Relaxed structures: Bi2Te2S

In Bi2Te2S, one Bi atom in 14 was replaced by Mg or As. All runs used one cell of 35 atoms, in which the atoms and the lattice relaxed.

Mg substituting for Bi in Bi2Te2S (R-3m), 1 in 14, relaxed in r2SCAN+D3(BJ) (our DFT code):
{"group": "R3", "cell": {"a": 11.207, "c": 30.065}, "sites": [["Bi", "3a", 0, 0, 0.1056], ["Bi", "9b", 0.0498, 0.2365, 0.7717], ["Bi", "9b", 0.0546, 0.2438, 0.9887], ["Bi", "9b", 0.1384, 0.7147, 0.322], ["Bi", "9b", 0.1462, 0.7154, 0.1043], ["Mg", "3a", 0, 0, 0.3317], ["S", "3a", 0, 0, 0.7157], ["S", "9b", 0.0443, 0.2187, 0.3784], ["S", "9b", 0.1386, 0.7113, 0.7147], ["Te", "3a", 0, 0, 0.4986], ["Te", "3a", 0, 0, 0.9314], ["Te", "9b", 0.0464, 0.2379, 0.1643], ["Te", "9b", 0.0471, 0.2388, 0.5974], ["Te", "9b", 0.1428, 0.7132, 0.497], ["Te", "9b", 0.152, 0.7115, 0.9339]]}

Mg substituting for Bi in Bi2Te2S (R-3m), 1 in 14, relaxed in rVV10 (our DFT code):
{"group": "R3", "cell": {"a": 11.425, "c": 29.945}, "sites": [["Bi", "3a", 0, 0, 0.1061], ["Bi", "9b", 0.0489, 0.2363, 0.7728], ["Bi", "9b", 0.0545, 0.2436, 0.9876], ["Bi", "9b", 0.139, 0.7152, 0.3211], ["Bi", "9b", 0.1452, 0.7153, 0.1053], ["Mg", "3a", 0, 0, 0.3322], ["S", "3a", 0, 0, 0.7153], ["S", "9b", 0.0433, 0.218, 0.3781], ["S", "9b", 0.1405, 0.7132, 0.7146], ["Te", "3a", 0, 0, 0.5005], ["Te", "3a", 0, 0, 0.9288], ["Te", "9b", 0.0466, 0.2379, 0.1664], ["Te", "9b", 0.0477, 0.239, 0.5951], ["Te", "9b", 0.142, 0.7122, 0.4996], ["Te", "9b", 0.1532, 0.7107, 0.9317]]}

Mg substituting for Bi in Bi2Te2S (R-3m), 1 in 14, relaxed in r2SCAN+D4 (our DFT code):
{"group": "R3", "cell": {"a": 11.228, "c": 30.283}, "sites": [["Bi", "3a", 0, 0, 0.8198], ["Bi", "9b", 0.0502, 0.2365, 0.4857], ["Bi", "9b", 0.0548, 0.2439, 0.7032], ["Bi", "9b", 0.1382, 0.7146, 0.0365], ["Bi", "9b", 0.1463, 0.7154, 0.8183], ["Mg", "3a", 0, 0, 0.0464], ["S", "3a", 0, 0, 0.4301], ["S", "9b", 0.0443, 0.2183, 0.0927], ["S", "9b", 0.138, 0.711, 0.429], ["Te", "3a", 0, 0, 0.2123], ["Te", "3a", 0, 0, 0.6464], ["Te", "9b", 0.0463, 0.2379, 0.8779], ["Te", "9b", 0.0472, 0.2388, 0.3124], ["Te", "9b", 0.143, 0.7135, 0.2106], ["Te", "9b", 0.1519, 0.7115, 0.6488]]}

Mg substituting for Bi in Bi2Te2S (R-3m), 1 in 14, relaxed in HSE06+D3(BJ) (VASP):
{"group": "R3", "cell": {"a": 10.992, "c": 28.965}, "sites": [["Bi", "3a", 0, 0, 0.2502], ["Bi", "9b", 0.0486, 0.2371, 0.9156], ["Bi", "9b", 0.0542, 0.2433, 0.1308], ["Bi", "9b", 0.1396, 0.7159, 0.4635], ["Bi", "9b", 0.1452, 0.7146, 0.2483], ["Mg", "3a", 0, 0, 0.4729], ["S", "3a", 0, 0, 0.8582], ["S", "9b", 0.0467, 0.2199, 0.5211], ["S", "9b", 0.1403, 0.7118, 0.8576], ["Te", "3a", 0, 0, 0.0711], ["Te", "3a", 0, 0, 0.6448], ["Te", "9b", 0.0466, 0.2385, 0.3113], ["Te", "9b", 0.0475, 0.2392, 0.7365], ["Te", "9b", 0.1421, 0.7125, 0.6432], ["Te", "9b", 0.1529, 0.712, 0.0731]]}

As substituting for Bi in Bi2Te2S (R-3m), 1 in 14, relaxed in r2SCAN+D3(BJ) (our DFT code):
{"group": "R3", "cell": {"a": 11.209, "c": 30.445}, "sites": [["As", "3a", 0, 0, 0.6845], ["Bi", "3a", 0, 0, 0.8953], ["Bi", "9b", 0.0454, 0.8092, 0.5634], ["Bi", "9b", 0.0536, 0.8139, 0.3416], ["Bi", "9b", 0.1394, 0.4279, 0.8949], ["Bi", "9b", 0.1399, 0.4286, 0.6751], ["S", "3a", 0, 0, 0.2867], ["S", "9b", 0.0506, 0.8115, 0.953], ["S", "9b", 0.138, 0.4228, 0.2853], ["Te", "3a", 0, 0, 0.0678], ["Te", "3a", 0, 0, 0.5049], ["Te", "9b", 0.0441, 0.823, 0.732], ["Te", "9b", 0.0476, 0.8067, 0.1699], ["Te", "9b", 0.1441, 0.4269, 0.5042], ["Te", "9b", 0.1457, 0.4276, 0.0676]]}

As substituting for Bi in Bi2Te2S (R-3m), 1 in 14, relaxed in rVV10 (our DFT code):
{"group": "R3", "cell": {"a": 11.421, "c": 30.22}, "sites": [["As", "3a", 0, 0, 0.3156], ["Bi", "3a", 0, 0, 0.106], ["Bi", "9b", 0.0449, 0.2385, 0.7728], ["Bi", "9b", 0.0456, 0.2385, 0.9901], ["Bi", "9b", 0.1431, 0.7126, 0.1045], ["Bi", "9b", 0.1463, 0.7195, 0.3237], ["S", "3a", 0, 0, 0.7137], ["S", "9b", 0.0481, 0.2409, 0.381], ["S", "9b", 0.1443, 0.7169, 0.7138], ["Te", "3a", 0, 0, 0.4982], ["Te", "3a", 0, 0, 0.9294], ["Te", "9b", 0.05, 0.2398, 0.1653], ["Te", "9b", 0.0511, 0.239, 0.5962], ["Te", "9b", 0.1397, 0.7129, 0.4994], ["Te", "9b", 0.1558, 0.7109, 0.9322]]}

As substituting for Bi in Bi2Te2S (R-3m), 1 in 14, relaxed in r2SCAN+D4 (our DFT code):
{"group": "R3", "cell": {"a": 11.228, "c": 30.728}, "sites": [["As", "3a", 0, 0, 0.5416], ["Bi", "3a", 0, 0, 0.7528], ["Bi", "9b", 0.0452, 0.8089, 0.4208], ["Bi", "9b", 0.0537, 0.8141, 0.1984], ["Bi", "9b", 0.1392, 0.4278, 0.7524], ["Bi", "9b", 0.1398, 0.4287, 0.5319], ["S", "3a", 0, 0, 0.144], ["S", "9b", 0.0507, 0.8116, 0.8102], ["S", "9b", 0.1372, 0.4217, 0.1422], ["Te", "3a", 0, 0, 0.3629], ["Te", "3a", 0, 0, 0.9241], ["Te", "9b", 0.044, 0.8231, 0.5883], ["Te", "9b", 0.0481, 0.807, 0.0279], ["Te", "9b", 0.1443, 0.427, 0.3622], ["Te", "9b", 0.1457, 0.4275, 0.9239]]}

As substituting for Bi in Bi2Te2S (R-3m), 1 in 14, relaxed in HSE06+D3(BJ) (VASP):
{"group": "R3", "cell": {"a": 11.019, "c": 29.099}, "sites": [["As", "3a", 0, 0, 0.6838], ["Bi", "3a", 0, 0, 0.8936], ["Bi", "9b", 0.0462, 0.8102, 0.5621], ["Bi", "9b", 0.0529, 0.8129, 0.3433], ["Bi", "9b", 0.1398, 0.4285, 0.8935], ["Bi", "9b", 0.1406, 0.4279, 0.6769], ["S", "3a", 0, 0, 0.2863], ["S", "9b", 0.0506, 0.8111, 0.9527], ["S", "9b", 0.1421, 0.4283, 0.2862], ["Te", "3a", 0, 0, 0.0719], ["Te", "3a", 0, 0, 0.5005], ["Te", "9b", 0.044, 0.8238, 0.7354], ["Te", "9b", 0.0452, 0.8052, 0.1659], ["Te", "9b", 0.1432, 0.4263, 0.5001], ["Te", "9b", 0.1454, 0.4276, 0.0718]]}
